Relaxed structures: GaAlO3

In GaAlO3, a fraction x of the Al atoms was replaced by In. Every composition used one cell of 10 atoms with 2 of these sites, and the atoms and the lattice relaxed.

Ga2AlInO6 (R3), relaxed in r2SCAN (VASP):
{"group": "R3", "cell": {"a": 5.061, "c": 13.593}, "sites": [["Al", "3a", 0, 0, 0.0982], ["Ga", "3a", 0, 0, 0.3966], ["Ga", "3a", 0, 0, 0.6066], ["In", "3a", 0, 0, 0.8833], ["O", "9b", 0.0335, 0.6778, 0.673], ["O", "9b", 0.0618, 0.3486, 0.1655]]}
